Relaxed structures: HfVO4

In HfVO4, every V atom was replaced by Zr, Nb or Ta. Each began in the structure of HfVO4, and the atoms and the lattice relaxed within its symmetry.

HfVO4 (P21), spin-polarized, relaxed in PBE (VASP):
{"group": "P2_1", "cell": {"a": 5.591, "b": 4.742, "c": 5.628, "beta": 113.59}, "sites": [["Hf", "2a", 0.4919, 0.4976, 0.2469], ["O", "2a", 0.1293, 0.2125, 0.5828], ["O", "2a", 0.1409, 0.2959, 0.082], ["O", "2a", 0.3334, 0.6877, 0.8858], ["O", "2a", 0.3402, 0.8256, 0.3861], ["V", "2a", 0.0088, 0.4807, 0.7472]]}

HfNbO4 (P21/c), relaxed in PBE (VASP):
{"group": "P2_1/c", "cell": {"a": 5.766, "b": 4.847, "c": 5.821, "beta": 114.11}, "sites": [["Hf", "2d", 0.5, 0, 0.5], ["Nb", "2a", 0, 0, 0], ["O", "4e", 0.1448, 0.2027, 0.3404], ["O", "4e", 0.345, 0.6946, 0.6482]]}

HfNbO4 (P21/c), relaxed in LDA (SIESTA):
{"group": "P2_1/c", "cell": {"a": 5.676, "b": 4.761, "c": 5.736, "beta": 113.99}, "sites": [["Hf", "2d", 0.5, 0, 0.5], ["Nb", "2a", 0, 0, 0], ["O", "4e", 0.1451, 0.2036, 0.3399], ["O", "4e", 0.3453, 0.6956, 0.6487]]}

HfTaO4 (P21/c), relaxed in LDA (SIESTA):
{"group": "P2_1/c", "cell": {"a": 5.679, "b": 4.752, "c": 5.735, "beta": 114.51}, "sites": [["Hf", "2d", 0.5, 0, 0.5], ["O", "4e", 0.1421, 0.2088, 0.3369], ["O", "4e", 0.3422, 0.6962, 0.6451], ["Ta", "2a", 0, 0, 0]]}

HfZrO4 (P21/c), held on the lattice of HfVO4, relaxed in PBE (VASP):
{"group": "P2_1/c", "cell": {"a": 5.592, "b": 4.742, "c": 5.63, "beta": 113.59}, "sites": [["Hf", "2d", 0.5, 0, 0.5], ["O", "4e", 0.1321, 0.1548, 0.3698], ["O", "4e", 0.3716, 0.6588, 0.6347], ["Zr", "2a", 0, 0, 0]]}

HfZrO4 (P21/c), held on the lattice of HfVO4, relaxed in LDA (SIESTA):
{"group": "P2_1/c", "cell": {"a": 5.474, "b": 4.657, "c": 5.49, "beta": 113.22}, "sites": [["Hf", "2d", 0.5, 0, 0.5], ["O", "4e", 0.1267, 0.142, 0.3768], ["O", "4e", 0.3777, 0.6463, 0.628], ["Zr", "2a", 0, 0, 0]]}
